Crystal record: Cd2Be3S3Se2 (Imm2)

Cd2Be3S3Se2 was derived from Cd2Hg3S3Se2 (Imm2; itself made from HgS by substitution) by replacing Hg by Be.

Method
We optimised the atoms and lattice with plane-wave r2SCAN in VASP, keeping the symmetry. We then ran G0W0@r2SCAN (VASP) on the result. For comparison we relaxed it with PBEsol (VASP).

Computing times, on virtual CPUs of a shared Intel Xeon server
Method | k-points | One run
r2SCAN (VASP) | 7×7×7 | 2.7 min on 2 CPUs
PBEsol (VASP) | 7×7×7 | 2.5 min on 1 CPU
SCAN (VASP) | 7×7×7 | 4.5 min on 2 CPUs
TASK (VASP) | 7×7×7 | 6.8 min on 2 CPUs
HSE06 (VASP) | 4×4×4 | 5 min on 16 CPUs
G0W0@r2SCAN (VASP) | 3×3×3 | 8.7 min on 16 CPUs
evGW@r2SCAN (VASP) | 3×3×3 | 23 min on 16 CPUs
One run is the wall time to compute the 10-atom cell from scratch, at fixed geometry with those k-points, plus any analysis of its bands, orbitals and charges, which differs between methods.

The G0W0@r2SCAN gap is rough, as its basis and k-mesh aren't fully converged. The formation energy's elemental references include the S8 molecule.

Structure
The crystal is orthorhombic (Imm2). Its primitive cell in POSCAR format:
Cd2Be3S3Se2
1.0
0 -3.7597 0
-3.7018 0 0
1.8509 -1.8799 -14.0057
S Se Cd Be
3 2 2 3
Direct
0.2322 0.2678 0.5356
0.6522 0.8478 0.6957
0.4417 0.0583 0.1167
0.8576 0.6424 0.2848
0.0672 0.4328 0.8657
0.0017 0.9983 0.9967
0.792 0.208 0.4159
0.4017 0.5983 0.1966
0.1926 0.8074 0.6148
0.6112 0.3888 0.7776

Properties
Method | Band gap (eV) | Formation energy (eV/atom) | Volume per atom (Å³) | Harmonic-mean electron mass (m_e)
r2SCAN | 2.27 | −0.888 | 19.49 | 0.234
G0W0@r2SCAN | 3.00 | n/a | n/a | n/a
PBEsol | 1.72 | −0.743 | 19.06 | 0.205

In r2SCAN the gap is direct; the valence edge is mainly Se p. evGW@r2SCAN tends to overestimate gaps. The self-consistent evGW@r2SCAN in the program VASP gives a band gap of 3.28 eV.

Stability
At 0 K, the machine-learned potential PET-OMAD-S finds no imaginary vibration in a supercell of 40 atoms.